Relaxed structures: SrNiCu2

Films of SrNiCu2 with (11-20) faces were cut to different thicknesses. Each has the bulk's composition, and bare surfaces. Indices refer to the conventional cell of the ordered crystal (R-3m). The in-plane lattice was held at the bulk's, and all atoms relaxed.

SrNiCu2 (R-3m), relaxed in PBEsol:
{"group": "R-3m", "cell": {"a": 4.103, "c": 15.296}, "sites": [["Cu", "6c", 0, 0, 0.1892], ["Ni", "3b", 0, 0, 0.5], ["Sr", "3a", 0, 0, 0]]}

The (11-20) surface of SrNiCu2 (R-3m), 4.1 Å film, relaxed in r2SCAN:
8
Lattice="7.031 -0.0376 0 -2.1723 5.2664 0 0 0 15.0516" pbc="T T F"
Cu 4.646 0.629 6.471
Sr 2.429 2.614 6.525
Cu 0.213 4.6 6.471
Ni -1.086 2.633 6.691
Ni 3.515 -0.019 8.361
Sr 0 0 8.526
Cu 4.815 1.948 8.58
Cu 0.044 3.281 8.58

The (11-20) surface of SrNiCu2 (R-3m), 4.1 Å film, relaxed in PBEsol:
8
Lattice="6.96 -0.0003 0 -2.1227 5.206 0 0 0 15.0516" pbc="T T F"
Cu 4.605 0.637 6.47
Cu 0.232 4.569 6.47
Sr 2.419 2.603 6.566
Ni -1.061 2.603 6.682
Ni 3.48 0 8.369
Sr 0 0 8.486
Cu 4.773 1.966 8.581
Cu 0.064 3.24 8.581

The (11-20) surface of SrNiCu2 (R-3m), 6.2 Å film, relaxed in r2SCAN:
12
Lattice="7.031 -0.0376 0 -2.1723 5.2664 0 0 0 17.1032" pbc="T T F"
Sr 2.429 2.614 6.376
Cu 4.583 0.626 6.554
Ni -1.086 2.633 6.585
Cu 0.276 4.603 6.554
Sr 0 0 8.552
Ni 3.515 -0.019 8.552
Cu 4.814 2.019 8.552
Cu 0.045 3.21 8.552
Cu 4.583 0.626 10.549
Ni -1.086 2.633 10.518
Cu 0.276 4.603 10.549
Sr 2.429 2.614 10.727

The (11-20) surface of SrNiCu2 (R-3m), 6.2 Å film, relaxed in PBEsol:
12
Lattice="6.96 -0.0003 0 -2.1227 5.206 0 0 0 17.1032" pbc="T T F"
Sr 2.419 2.603 6.428
Cu 4.555 0.63 6.555
Ni -1.061 2.603 6.584
Cu 0.283 4.576 6.555
Sr 0 0 8.552
Ni 3.48 0 8.552
Cu 4.774 2.03 8.552
Cu 0.063 3.176 8.552
Cu 4.555 0.63 10.548
Ni -1.061 2.603 10.52
Cu 0.283 4.576 10.548
Sr 2.419 2.603 10.675

The (11-20) surface of SrNiCu2 (R-3m), 8.2 Å film, relaxed in r2SCAN:
16
Lattice="7.031 -0.0376 0 -2.1723 5.2664 0 0 0 19.1548" pbc="T T F"
Sr 2.429 2.614 6.367
Cu 4.586 0.637 6.549
Cu 0.273 4.592 6.549
Ni -1.086 2.633 6.613
Sr 0 0 8.439
Ni 3.515 -0.019 8.529
Cu 4.847 1.987 8.579
Cu 0.012 3.242 8.579
Cu 4.614 0.59 10.575
Ni -1.086 2.633 10.625
Cu 0.245 4.639 10.575
Sr 2.429 2.614 10.716
Ni 3.515 -0.019 12.542
Cu 4.874 1.94 12.606
Cu -0.016 3.289 12.606
Sr 0 0 12.788

The (11-20) surface of SrNiCu2 (R-3m), 8.2 Å film, relaxed in PBEsol:
16
Lattice="6.96 -0.0003 0 -2.1227 5.206 0 0 0 19.1548" pbc="T T F"
Sr 2.419 2.603 6.437
Cu 4.557 0.64 6.553
Ni -1.061 2.603 6.615
Cu 0.28 4.566 6.553
Sr 0 0 8.453
Ni 3.48 0 8.532
Cu 4.802 2 8.582
Cu 0.035 3.205 8.582
Cu 4.576 0.602 10.573
Ni -1.061 2.603 10.622
Cu 0.261 4.604 10.573
Sr 2.419 2.603 10.702
Ni 3.48 0 12.54
Cu 4.821 1.962 12.602
Cu 0.016 3.243 12.602
Sr 0 0 12.718
